Trigonal CoRu2Pd3 from first principles

This crystal was built from CoNi2Cu3 (R32; itself made from NiCu by substitution) by replacing Cu by Pd, then replacing Ni by Ru.

Method
We optimised the atoms and lattice with plane-wave PBEsol in our DFT code, keeping the symmetry. We then ran r2SCAN (GPAW) on the result. For comparison we relaxed it with the hybrid HSE06 (our DFT code) and the machine-learned potential SevenNet-0.

Computing times, on virtual CPUs of a shared Intel Xeon server
Method | k-points | One run
PBEsol (our DFT code) | 10×10×10 | 4 min on 1 CPU
r2SCAN (GPAW) | 10×10×10 | not given
HSE06 (our DFT code) | 8×8×8 | 3 min on 12 CPUs
SevenNet-0 | n/a | under 1 s on 1 CPU
PBEsol+DMFT (w2dynamics) | 12×12×12 | not given
One run is the wall time to compute the 6-atom cell from scratch, at fixed geometry with those k-points, plus any analysis of its bands, orbitals and charges, which differs between methods. DMFT's k-points and times are for primitive cells, which can have fewer atoms, and one run covers its bands and all the iterations of its loop.

HSE06 tends to make a metal's bands too wide and its moments too large, so a GGA is often nearer to measurement. The density of states is a broadened average over interpolated bands, and can be 20% or more from the value at the Fermi level itself. Bulk CoRu2Pd3 was computed with parallel spins. At its relaxed geometry under PBEsol, the lower of two antiparallel starts ends about 15 meV per magnetic atom higher, and no other order was tried.

Structure
The crystal is trigonal (R32). Its primitive cell in extended XYZ format, in Å:
6
Lattice="2.3167 1.3375 4.3627 -2.3167 1.3375 4.3627 0 -2.675 4.3627" pbc="T T T"
Co 0 0 6.544
Ru 0 0 2.184
Ru 0 0 10.904
Pd -1.539 -0.009 4.363
Pd 0.777 -1.329 4.363
Pd 0.762 1.338 4.363

Properties
Formation energy (eV/atom): PBEsol gives 0.213, SevenNet-0 gives 0.206
Spin moment per atom (μB): PBEsol gives 0.37, HSE06 gives 1.30, r2SCAN gives 0.49
Volume per atom (Å³): PBEsol gives 13.52, SevenNet-0 gives 14.25
Density of states at E_F (states/eV per atom): PBEsol gives 1.39, HSE06 gives 0.49, r2SCAN gives 1.15

It has no band gap in PBEsol, and the states at the Fermi level are mainly Ru d, Pd d and Co d. It has none in HSE06 either. Dynamical mean-field theory (PBEsol+DMFT in w2dynamics; U = 7.3 eV and J = 0.88 eV on Co d; U = 5.1 eV and J = 0.7 eV on Pd d; U = 4.7 eV and J = 0.62 eV on Ru d) describes the paramagnet at 600 K. Such results depend on U and J. The paramagnet is a metal whose quasiparticles are damped, so its mass enhancement is rough. It has a mass enhancement of 2.1 and unscreened d moments of up to 1.3 μB.

Stability
At 0 K, SevenNet-0 finds it unstable, with imaginary vibration at the zone centre (down to 96i cm⁻¹). In PBEsol it is unstable against its elements.